Relaxed structures: MgMnRu2

In MgMnRu2, every Ru atom was replaced by Pd or Ir. Each began in the structure of MgMnRu2, and the atoms and the lattice relaxed within its symmetry.

MgMnPd2 (R-3m), spin-polarized, relaxed in PBEsol:
{"group": "R-3m", "cell": {"a": 4.377, "c": 10.745}, "sites": [["Mg", "3a", 0, 0, 0], ["Mn", "3b", 0, 0, 0.5], ["Pd", "6c", 0, 0, 0.2505]]}

MgMnPd2 (R-3m), spin-polarized, relaxed in HSE06:
{"group": "R-3m", "cell": {"a": 4.458, "c": 10.96}, "sites": [["Mg", "3a", 0, 0, 0], ["Mn", "3b", 0, 0, 0.5], ["Pd", "6c", 0, 0, 0.2506]]}

MgMnPd2 (R-3m), spin-polarized, relaxed in HSE12s:
{"group": "R-3m", "cell": {"a": 4.474, "c": 10.997}, "sites": [["Mg", "3a", 0, 0, 0], ["Mn", "3b", 0, 0, 0.5], ["Pd", "6c", 0, 0, 0.2505]]}

MgMnIr2 (R-3m), spin-polarized, relaxed in PBEsol:
{"group": "R-3m", "cell": {"a": 4.271, "c": 10.444}, "sites": [["Ir", "6c", 0, 0, 0.2509], ["Mg", "3a", 0, 0, 0], ["Mn", "3b", 0, 0, 0.5]]}

MgMnIr2 (R-3m), spin-polarized, relaxed in HSE06:
{"group": "R-3m", "cell": {"a": 4.324, "c": 10.612}, "sites": [["Ir", "6c", 0, 0, 0.2506], ["Mg", "3a", 0, 0, 0], ["Mn", "3b", 0, 0, 0.5]]}

MgMnIr2 (R-3m), spin-polarized, relaxed in HSE12s:
{"group": "R-3m", "cell": {"a": 4.336, "c": 10.648}, "sites": [["Ir", "6c", 0, 0, 0.2506], ["Mg", "3a", 0, 0, 0], ["Mn", "3b", 0, 0, 0.5]]}
